Computed properties of LiThNTe (R-3m)

This crystal was built from LiThNSe (R-3m) by replacing Se by Te.

The geometry is from r2SCAN (500 eV cutoff) under symmetry constraints. Single-point runs followed with the hybrid HSE06. Values from PBEsol and the machine-learned potential PET-MAD-S 1.6 follow a separate relaxation.

Computing times, on virtual CPUs of a shared AMD EPYC server
Method | k-points | One run
r2SCAN | 7×7×7 | 65 s on 1 CPU
PBEsol | 7×7×7 | 39 s on 1 CPU
r2SCAN+D4 | 7×7×7 | 46 s on 1 CPU
HSE06 | 4×4×4 | 65 s on 2 CPUs
HSEsol+SOC | 4×4×4 | 3.1 min on 4 CPUs
PET-MAD-S 1.6 | n/a | under 1 s on 1 CPU
One run is the wall time to compute the 8-atom cell from scratch, at fixed geometry with those k-points, plus any analysis of its bands, orbitals and charges, which differs between methods.

Spin-orbit coupling is left out of the properties listed below, though the crystal holds Te and Th.

Band gap (eV): r2SCAN gives 1.42, HSE06 gives 1.83, PBEsol gives 0.97
Formation energy (eV/atom): r2SCAN gives −1.656, PBEsol gives −1.468, PET-MAD-S 1.6 gives −1.670
Volume per atom (Å³): r2SCAN gives 21.58, PBEsol gives 20.84, PET-MAD-S 1.6 gives 21.43
Mean static permittivity: r2SCAN gives 16.7
Bulk modulus (GPa): PBEsol gives 72, PET-MAD-S 1.6 gives 62
Harmonic-mean electron mass (m_e): r2SCAN gives 0.499, PBEsol gives 0.461

In r2SCAN the gap is indirect; the valence edge is mainly Te p.

At 0 K, r2SCAN finds no imaginary vibration at the zone centre.

The crystal is trigonal (R-3m). Its primitive cell in POSCAR format:
LiThNTe
1.0
2.0912 -3.622 0
4.1823 0 0
0 2.4147 11.3985
Li N Te Th
2 2 2 2
Direct
0.615 0.1925 0.4225
0.385 0.8075 0.5775
0.3853 0.3074 0.078
0.6147 0.6926 0.922
0.7805 0.1098 0.6707
0.2195 0.8902 0.3293
0.2502 0.3749 0.8753
0.7498 0.6251 0.1247

Li has 4 Te at 2.64 to 2.83 Å; Th has 4 N at 2.31 to 2.47 Å.